Relaxed structures: BiRuO3

Biaxial strain was applied to BiRuO3 in the (0001) plane. Positive strain is tensile. Indices refer to the conventional cell of the ordered crystal (R3c). The atoms and the rest of the lattice relaxed, so that the only stress is the imposed one.

BiRuO3 (R3c), relaxed in LDA (SIESTA):
{"group": "R3c", "cell": {"a": 5.713, "c": 12.34}, "sites": [["Bi", "6a", 0, 0, 0.4707], ["O", "18b", 0.0943, 0.3651, 0.2911], ["Ru", "6a", 0, 0, 0.2269]]}

BiRuO3 (R3c), -1.6% biaxial strain in the (0001) plane, relaxed in PBE (VASP):
{"group": "R3c", "cell": {"a": 5.703, "c": 13.142}, "sites": [["Bi", "6a", 0, 0, 0.4824], ["O", "18b", 0.0905, 0.3631, 0.2888], ["Ru", "6a", 0, 0, 0.222]]}

BiRuO3 (R3c), -1.6% biaxial strain in the (0001) plane, relaxed in LDA (SIESTA):
{"group": "R3c", "cell": {"a": 5.622, "c": 12.57}, "sites": [["Bi", "6a", 0, 0, 0.4715], ["O", "18b", 0.0971, 0.3663, 0.291], ["Ru", "6a", 0, 0, 0.2265]]}

BiRuO3 (R3c), -0.8% biaxial strain in the (0001) plane, relaxed in PBE (VASP):
{"group": "R3c", "cell": {"a": 5.75, "c": 12.89}, "sites": [["Bi", "6a", 0, 0, 0.4791], ["O", "18b", 0.0902, 0.3646, 0.2893], ["Ru", "6a", 0, 0, 0.224]]}

BiRuO3 (R3c), -0.8% biaxial strain in the (0001) plane, relaxed in LDA (SIESTA):
{"group": "R3c", "cell": {"a": 5.668, "c": 12.447}, "sites": [["Bi", "6a", 0, 0, 0.471], ["O", "18b", 0.0957, 0.3658, 0.2911], ["Ru", "6a", 0, 0, 0.2268]]}

BiRuO3 (R3c), +0.8% biaxial strain in the (0001) plane, relaxed in PBE (VASP):
{"group": "R3c", "cell": {"a": 5.842, "c": 12.599}, "sites": [["Bi", "6a", 0, 0, 0.4768], ["O", "18b", 0.0885, 0.3644, 0.2897], ["Ru", "6a", 0, 0, 0.2252]]}

BiRuO3 (R3c), +0.8% biaxial strain in the (0001) plane, relaxed in LDA (SIESTA):
{"group": "R3c", "cell": {"a": 5.759, "c": 12.241}, "sites": [["Bi", "6a", 0, 0, 0.4705], ["O", "18b", 0.0929, 0.3642, 0.2912], ["Ru", "6a", 0, 0, 0.2269]]}

BiRuO3 (R3c), +1.6% biaxial strain in the (0001) plane, relaxed in PBE (VASP):
{"group": "R3c", "cell": {"a": 5.889, "c": 12.483}, "sites": [["Bi", "6a", 0, 0, 0.4762], ["O", "18b", 0.0877, 0.3639, 0.2898], ["Ru", "6a", 0, 0, 0.2255]]}

BiRuO3 (R3c), +1.6% biaxial strain in the (0001) plane, relaxed in LDA (SIESTA):
{"group": "R3c", "cell": {"a": 5.805, "c": 12.146}, "sites": [["Bi", "6a", 0, 0, 0.4704], ["O", "18b", 0.0915, 0.3633, 0.2913], ["Ru", "6a", 0, 0, 0.2268]]}

BiRuO3 (R3c), +1.6% biaxial strain in the (0001) plane, other dimensions held, relaxed in PBE (VASP):
{"group": "R3c", "cell": {"a": 5.889, "c": 12.732}, "sites": [["Bi", "6a", 0, 0, 0.4799], ["O", "18b", 0.0886, 0.3634, 0.2891], ["Ru", "6a", 0, 0, 0.2239]]}

BiRuO3 (R3c), +1.6% biaxial strain in the (0001) plane, other dimensions held, relaxed in LDA (SIESTA):
{"group": "R3c", "cell": {"a": 5.805, "c": 12.341}, "sites": [["Bi", "6a", 0, 0, 0.4718], ["O", "18b", 0.0927, 0.3635, 0.291], ["Ru", "6a", 0, 0, 0.2262]]}
